Relaxed structures: In3GaO6

The amount of P in In3GaO6 was varied, by putting it in place of one O atom (site 1 of 2) in cells of 20 and 10 atoms. In each cell the atoms and the lattice relaxed.

P substituting for O (site 1 of 2) in In3GaO6 (R3), 8.33% P, spin-polarized, relaxed in PBE (Quantum ESPRESSO):
20
Lattice="5.5042 -0.0359 -0.0547 -2.722 -4.7745 0.2176 2.8424 1.9662 -10.3436" pbc="T T T"
In 5.649 0.515 -10.006
O 1.932 -2.447 -9.122
O 4.544 -1.142 -9.09
O 2.159 0.543 -9.041
Ga 0.154 -2.509 -8.302
In 2.783 -1.052 -7.525
O 0.869 -1.607 -6.79
P 3.856 -3.072 -6.228
O 3.605 0.233 -6.139
In 5.466 -0.342 -5.396
In 0.068 -3.349 -4.299
O 1.717 -0.232 -3.654
O 4.611 -1.456 -3.602
O 2.02 -3.244 -3.48
Ga 2.79 -1.611 -2.735
In 5.549 0.009 -2.225
O 3.578 -0.158 -1.336
O 3.616 -2.897 -1.226
O 1.206 -1.531 -1.231
In 0.073 -3.092 -0.377

P substituting for O (site 1 of 2) in In3GaO6 (R3), 16.7% P, relaxed in PBE (Quantum ESPRESSO):
10
Lattice="6.2897 -0.0441 0.3767 3.1041 4.8938 0.2472 0.363 -3.2155 4.86" pbc="T T T"
In 6.233 3.075 0.778
O 2.247 0.46 1.203
O 2.878 3.533 1.282
O 5.554 1.516 2.272
Ga 6.889 0.103 2.535
In 3.266 1.655 2.796
O 0.864 -1.358 3.468
In 2.952 -2.082 3.926
O 7.522 1.25 4.072
P 4.089 0.062 4.711
